Orthorhombic HfWPd2Si2 from first principles

HfWPd2Si2 was derived from TiPdSi (Pnma) by replacing Ti by W, then replacing 50% of the W by Hf in an ordered pattern.

Method
We optimised the atoms and lattice with plane-wave PBEsol in our DFT code, keeping the symmetry. For comparison we relaxed it with the hybrid HSE06 (our DFT code), the machine-learned potential SevenNet-0 and SCAN+rVV10 (VASP).

Computing times, on virtual CPUs of a shared AMD EPYC server
Method | k-points | One run
PBEsol (our DFT code) | 5×8×4 | 92 s on 1 CPU
SCAN+rVV10 (VASP) | 5×8×4 | not given
r2SCAN (VASP) | 5×8×4 | not given
HSE06 (our DFT code) | 5×8×4 | 4.5 min on 6 CPUs
HSE12 (our DFT code) | 5×8×4 | 2.9 min on 8 CPUs
SevenNet-0 | n/a | under 1 s on 1 CPU
One run is the wall time to compute the 12-atom cell from scratch, at fixed geometry with those k-points, plus any analysis of its bands, orbitals and charges, which differs between methods.

HSE06 tends to make a metal's bands too wide and its moments too large, so a GGA is often nearer to measurement. SCAN+rVV10 is the meta-GGA SCAN with nonlocal correlation for dispersion forces. The density of states is a broadened average over interpolated bands, and can be 20% or more from the value at the Fermi level itself.

Properties
Property | Method and value
Formation energy (eV/atom) | PBEsol gives −0.656, HSE06 gives −0.674, SevenNet-0 gives −0.676, SCAN+rVV10 gives −0.625
Volume per atom (Å³) | PBEsol gives 14.85, HSE06 gives 15.02, SevenNet-0 gives 15.28, SCAN+rVV10 gives 14.73
Bulk modulus (GPa) | SevenNet-0 gives 197
Density of states within 0.4 eV of E_F (states/eV per atom) | PBEsol gives 0.50, HSE06 gives 0.34, SCAN+rVV10 gives 0.43

It has no band gap in PBEsol. It has none in HSE06 or HSE12 either.

Stability
At 0 K, SevenNet-0 finds no imaginary vibration in a supercell of 48 atoms.

Structure
Orthorhombic, Pmn21 (No. 31), with a = 3.729 Å, b = 6.416 Å, c = 7.450 Å
Si 2a (0, 0.003, 0.134), 2a (0, 0.532, 0.370)
Hf 2a (0, 0.772, 0.832)
W 2a (0, 0.285, 0.658)
Pd 2a (0, 0.904, 0.441), 2a (0, 0.391, 0.065)